Relaxed structures: MgMn2O4

In MgMn2O4, every Mg atom was replaced by Ca, Zn or Cd. Each began in the structure of MgMn2O4, and the atoms and the lattice relaxed within its symmetry.

CaMn2O4 (I41/a), spin-polarized, not the ground state, relaxed in r2SCAN (VASP):
{"group": "I4_1/a", "origin": 2, "cell": {"a": 5.883, "c": 9.531}, "sites": [["Ca", "4b", 0, 0.25, 0.625], ["Mn", "8c", 0, 0, 0], ["O", "16f", 0.1063, 0.0176, 0.8114]]}

CaMn2O4 (I41/a), spin-polarized, not the ground state, relaxed in PBEsol (VASP):
{"group": "I4_1/a", "origin": 2, "cell": {"a": 5.815, "c": 9.526}, "sites": [["Ca", "4b", 0, 0.25, 0.625], ["Mn", "8c", 0, 0, 0], ["O", "16f", 0.1129, 0.0214, 0.8139]]}

ZnMn2O4 (I41/a), spin-polarized, not the ground state, relaxed in r2SCAN (VASP):
{"group": "I4_1/a", "origin": 2, "cell": {"a": 6.053, "c": 8.195}, "sites": [["Mn", "8d", 0, 0, 0.5], ["O", "16f", 0.0317, 0.4847, 0.7341], ["Zn", "4a", 0, 0.25, 0.125]]}

CdMn2O4 (I41/a), spin-polarized, not the ground state, relaxed in PBEsol (VASP):
{"group": "I4_1/a", "origin": 2, "cell": {"a": 6.255, "c": 8.455}, "sites": [["Cd", "4a", 0, 0.25, 0.125], ["Mn", "8d", 0, 0, 0.5], ["O", "16f", 0.0424, 0.4719, 0.7248]]}

CdMn2O4 (I41/a), held on the lattice of MgMn2O4, spin-polarized, relaxed in r2SCAN (VASP):
{"group": "I4_1/a", "origin": 2, "cell": {"a": 6.049, "c": 8.248}, "sites": [["Cd", "4a", 0, 0.25, 0.125], ["Mn", "8d", 0, 0, 0.5], ["O", "16f", 0.0344, 0.4714, 0.7281]]}

CdMn2O4 (I41/a), held on the lattice of MgMn2O4, spin-polarized, relaxed in PBEsol (VASP):
{"group": "I4_1/a", "origin": 2, "cell": {"a": 6.03, "c": 8.256}, "sites": [["Cd", "4a", 0, 0.25, 0.125], ["Mn", "8d", 0, 0, 0.5], ["O", "16f", 0.0347, 0.4716, 0.7273]]}
